Relaxed structures: Na3Ag3O2I2

One point defect at a time was put into Na3Ag3O2I2: Ag vacancy (10-fold site); O interstitial. The perfect cell has 30 atoms. Its lattice was held, and the atoms relaxed.

A neutral Ag vacancy (10-fold site) in Na3Ag3O2I2 (P-4m2), 30-atom cell, relaxed in PBEsol (VASP):
{"group": "C222", "cell": {"a": 6.556, "b": 19.667, "c": 8.991}, "sites": [["Ag", "4h", 0, 0.3367, 0.5], ["Ag", "4k", 0.25, 0.25, 0.2817], ["Ag", "8l", 0.2374, 0.0784, 0.7209], ["I", "2b", 0, 0.5, 0], ["I", "2c", 0, 0.5, 0.5], ["I", "4g", 0, 0.1711, 0], ["I", "4h", 0, 0.1638, 0.5], ["Na", "2a", 0, 0, 0], ["Na", "4g", 0, 0.3363, 0], ["Na", "4k", 0.25, 0.25, 0.7392], ["Na", "8l", 0.2467, 0.0806, 0.2631], ["O", "4i", 0, 0, 0.2426], ["O", "8l", 0.0045, 0.336, 0.7385]]}

A neutral O interstitial in Na3Ag3O2I2 (P-4m2), 30-atom cell, relaxed in PBEsol (VASP):
31
Lattice="0 6.5555 0 -0.1151 0 8.99 9.8325 -3.2778 0.1259" pbc="T T T"
I 3.146 -0.018 0.059
Na 6.498 0.121 0.09
I 0.028 3.287 0.148
Na 3.379 3.295 0.061
Na 0.07 6.525 0.054
Na 4.938 1.698 2.267
O 6.522 -0.056 2.417
O 3.342 3.412 2.391
Na 1.67 4.98 2.413
Na 8.143 -1.692 2.466
Ag 4.916 -1.59 2.475
Ag 1.663 1.686 2.482
O 9.787 3.251 2.464
Ag 8.198 1.582 2.606
Ag -0.011 0.028 4.506
I 0.005 3.258 4.455
Ag 6.53 -0.024 4.6
I 3.282 0.194 4.595
I 6.495 3.166 4.585
Ag 3.262 3.394 4.563
Ag 4.81 1.706 6.599
Ag 1.576 5.053 6.6
Ag 8.237 -1.629 6.743
Na 4.83 -1.54 6.654
O -0.063 0.073 6.698
Na 8.226 1.584 6.705
Na 1.572 1.763 6.731
O 3.114 3.476 6.733
O 6.684 -0.137 6.767
I 6.666 3.5 8.655
O 5.249 2.096 9.001
